Relaxed structures: LaScFe2O6

One point defect at a time was put into LaScFe2O6: Sc-on-Fe antisite (site 1 of 2); La vacancy. The perfect cell has 40 atoms. Its lattice was held, and the atoms relaxed.

LaScFe2O6 (R3), spin-polarized, relaxed in r2SCAN:
{"group": "R3", "cell": {"a": 5.42, "c": 13.882}, "sites": [["Fe", "3a", 0, 0, 0.485], ["Fe", "3a", 0, 0, 0.9935], ["La", "3a", 0, 0, 0.248], ["O", "9b", 0.0375, 0.7012, 0.0599], ["O", "9b", 0.1013, 0.3525, 0.5535], ["Sc", "3a", 0, 0, 0.7766]]}

LaScFe2O6 (R3), spin-polarized, relaxed in PBEsol (doubtful):
{"group": "R3", "cell": {"a": 5.28, "c": 13.438}, "sites": [["Fe", "3a", 0, 0, 0.0117], ["Fe", "3a", 0, 0, 0.521], ["La", "3a", 0, 0, 0.7572], ["O", "9b", 0.0079, 0.445, 0.778], ["O", "9b", 0.0092, 0.6182, 0.2685], ["Sc", "3a", 0, 0, 0.2272]]}

LaScFe2O6 (R3), spin-polarized, relaxed in r2SCAN+rVV10:
{"group": "R3", "cell": {"a": 5.409, "c": 13.796}, "sites": [["Fe", "3a", 0, 0, 0.007], ["Fe", "3a", 0, 0, 0.5152], ["La", "3a", 0, 0, 0.7532], ["O", "9b", 0.0031, 0.6316, 0.2731], ["O", "9b", 0.0191, 0.4354, 0.7794], ["Sc", "3a", 0, 0, 0.2242]]}

A neutral Sc-on-Fe antisite (site 1 of 2) in LaScFe2O6 (R3), 40-atom cell, spin-polarized, relaxed in r2SCAN:
{"group": "R3", "cell": {"a": 10.84, "c": 13.882}, "sites": [["Fe", "3a", 0, 0, 0.5145], ["Fe", "9b", 0.0007, 0.5006, 0.5158], ["Fe", "9b", 0.1663, 0.8327, 0.3395], ["La", "3a", 0, 0, 0.7484], ["La", "9b", 0.1684, 0.3378, 0.0867], ["O", "9b", 0.0165, 0.6677, 0.9406], ["O", "9b", 0.0216, 0.176, 0.94], ["O", "9b", 0.0503, 0.3752, 0.4448], ["O", "9b", 0.0532, 0.877, 0.4455], ["O", "9b", 0.1273, 0.6773, 0.4471], ["O", "9b", 0.1495, 0.4824, 0.9401], ["O", "9b", 0.158, 0.1196, 0.1153], ["O", "9b", 0.1656, 0.0187, 0.605], ["Sc", "3a", 0, 0, 0.0093], ["Sc", "3a", 0, 0, 0.2259], ["Sc", "9b", 0.1652, 0.3338, 0.556]]}

A neutral Sc-on-Fe antisite (site 1 of 2) in LaScFe2O6 (R3), 40-atom cell, spin-polarized, relaxed in PBEsol (doubtful):
{"group": "R3", "cell": {"a": 10.56, "c": 13.438}, "sites": [["Fe", "3a", 0, 0, 0.5199], ["Fe", "9b", 0.1661, 0.8321, 0.8549], ["Fe", "9b", 0.1668, 0.3339, 0.3443], ["La", "3a", 0, 0, 0.7518], ["La", "9b", 0.1693, 0.3406, 0.0924], ["O", "9b", 0.0271, 0.6716, 0.9363], ["O", "9b", 0.0288, 0.177, 0.9357], ["O", "9b", 0.055, 0.3869, 0.4434], ["O", "9b", 0.0597, 0.889, 0.4429], ["O", "9b", 0.1166, 0.6716, 0.4461], ["O", "9b", 0.1427, 0.4708, 0.9349], ["O", "9b", 0.1629, 0.0263, 0.5999], ["O", "9b", 0.1633, 0.1178, 0.1147], ["Sc", "3a", 0, 0, 0.0112], ["Sc", "3a", 0, 0, 0.2302], ["Sc", "9b", 0.0005, 0.4993, 0.226]]}

A neutral Sc-on-Fe antisite (site 1 of 2) in LaScFe2O6 (R3), 40-atom cell, spin-polarized, relaxed in r2SCAN+rVV10:
{"group": "R3", "cell": {"a": 10.818, "c": 13.796}, "sites": [["Fe", "3a", 0, 0, 0.5146], ["Fe", "9b", 0.0006, 0.5006, 0.5159], ["Fe", "9b", 0.1663, 0.8327, 0.3399], ["La", "3a", 0, 0, 0.7494], ["La", "9b", 0.1683, 0.3377, 0.0879], ["O", "9b", 0.0168, 0.6678, 0.9404], ["O", "9b", 0.0217, 0.176, 0.9398], ["O", "9b", 0.0508, 0.3758, 0.4442], ["O", "9b", 0.0535, 0.8774, 0.445], ["O", "9b", 0.127, 0.6773, 0.4466], ["O", "9b", 0.1491, 0.482, 0.9396], ["O", "9b", 0.1581, 0.1193, 0.115], ["O", "9b", 0.1655, 0.0189, 0.6046], ["Sc", "3a", 0, 0, 0.0094], ["Sc", "3a", 0, 0, 0.2268], ["Sc", "9b", 0.1652, 0.3336, 0.5568]]}

A neutral La vacancy in LaScFe2O6 (R3), 40-atom cell, spin-polarized, relaxed in r2SCAN:
{"group": "R3", "cell": {"a": 10.84, "c": 13.882}, "sites": [["Fe", "3a", 0, 0, 0.0059], ["Fe", "3a", 0, 0, 0.5224], ["Fe", "9b", 0.0092, 0.5075, 0.5142], ["Fe", "9b", 0.1717, 0.8274, 0.3432], ["La", "9b", 0.1676, 0.8318, 0.091], ["O", "9b", 0.0055, 0.1936, 0.2729], ["O", "9b", 0.0203, 0.6672, 0.9395], ["O", "9b", 0.0246, 0.1743, 0.9454], ["O", "9b", 0.0545, 0.3801, 0.4438], ["O", "9b", 0.0548, 0.8828, 0.446], ["O", "9b", 0.1142, 0.678, 0.4449], ["O", "9b", 0.1589, 0.1136, 0.1161], ["O", "9b", 0.1766, 0.0282, 0.5927], ["Sc", "3a", 0, 0, 0.2261], ["Sc", "9b", 0.1664, 0.3378, 0.5556]]}

A neutral La vacancy in LaScFe2O6 (R3), 40-atom cell, spin-polarized, relaxed in PBEsol (doubtful):
{"group": "R3", "cell": {"a": 10.56, "c": 13.438}, "sites": [["Fe", "3a", 0, 0, 0.0098], ["Fe", "3a", 0, 0, 0.5202], ["Fe", "9b", 0.0039, 0.5042, 0.5204], ["Fe", "9b", 0.174, 0.8242, 0.3482], ["La", "9b", 0.1681, 0.8314, 0.0943], ["O", "9b", 0.0272, 0.6683, 0.9352], ["O", "9b", 0.0352, 0.1778, 0.942], ["O", "9b", 0.056, 0.3873, 0.445], ["O", "9b", 0.0605, 0.888, 0.4417], ["O", "9b", 0.1126, 0.6693, 0.445], ["O", "9b", 0.1402, 0.4697, 0.9352], ["O", "9b", 0.1627, 0.1109, 0.1122], ["O", "9b", 0.1704, 0.0285, 0.5916], ["Sc", "3a", 0, 0, 0.2301], ["Sc", "9b", 0.1682, 0.3412, 0.5593]]}

A neutral La vacancy in LaScFe2O6 (R3), 40-atom cell, spin-polarized, relaxed in r2SCAN+rVV10:
{"group": "R3", "cell": {"a": 10.818, "c": 13.796}, "sites": [["Fe", "3a", 0, 0, 0.0067], ["Fe", "3a", 0, 0, 0.5226], ["Fe", "9b", 0.0088, 0.507, 0.5147], ["Fe", "9b", 0.1716, 0.8274, 0.344], ["La", "9b", 0.1677, 0.8319, 0.092], ["O", "9b", 0.0045, 0.1936, 0.2721], ["O", "9b", 0.0207, 0.667, 0.9389], ["O", "9b", 0.0251, 0.1746, 0.9455], ["O", "9b", 0.0548, 0.3807, 0.4435], ["O", "9b", 0.0557, 0.8828, 0.4448], ["O", "9b", 0.115, 0.6774, 0.4445], ["O", "9b", 0.1588, 0.1133, 0.1154], ["O", "9b", 0.1769, 0.0282, 0.5926], ["Sc", "3a", 0, 0, 0.227], ["Sc", "9b", 0.1666, 0.3381, 0.5565]]}
